Relaxed structures: Sc3TiN4

In Sc3TiN4, one Ti atom in 4 was replaced by Ga, In or Pb. All runs used one cell of 32 atoms, in which the atoms and the lattice relaxed.

Ga substituting for Ti in Sc3TiN4 (Pm-3m), 1 in 4, relaxed in PBE (Quantum ESPRESSO):
{"group": "Im-3m", "cell": {"a": 8.889}, "sites": [["Ga", "2a", 0, 0, 0], ["N", "8c", 0.25, 0.25, 0.25], ["N", "12d", 0, 0.25, 0.5], ["N", "12e", 0, 0, 0.2542], ["Sc", "24h", 0, 0.2502, 0.2502], ["Ti", "6b", 0, 0, 0.5]]}

In substituting for Ti in Sc3TiN4 (Pm-3m), 1 in 4, relaxed in PBE (Quantum ESPRESSO):
{"group": "Im-3m", "cell": {"a": 8.935}, "sites": [["In", "2a", 0, 0, 0], ["N", "8c", 0.25, 0.25, 0.25], ["N", "12d", 0, 0.25, 0.5], ["N", "12e", 0, 0, 0.2621], ["Sc", "24h", 0, 0.2515, 0.2515], ["Ti", "6b", 0, 0, 0.5]]}

Pb substituting for Ti in Sc3TiN4 (Pm-3m), 1 in 4, relaxed in PBE (Quantum ESPRESSO):
{"group": "Im-3m", "cell": {"a": 9.012}, "sites": [["N", "8c", 0.25, 0.25, 0.25], ["N", "12d", 0, 0.25, 0.5], ["N", "12e", 0, 0, 0.2763], ["Pb", "2a", 0, 0, 0], ["Sc", "24h", 0, 0.2526, 0.2526], ["Ti", "6b", 0, 0, 0.5]]}
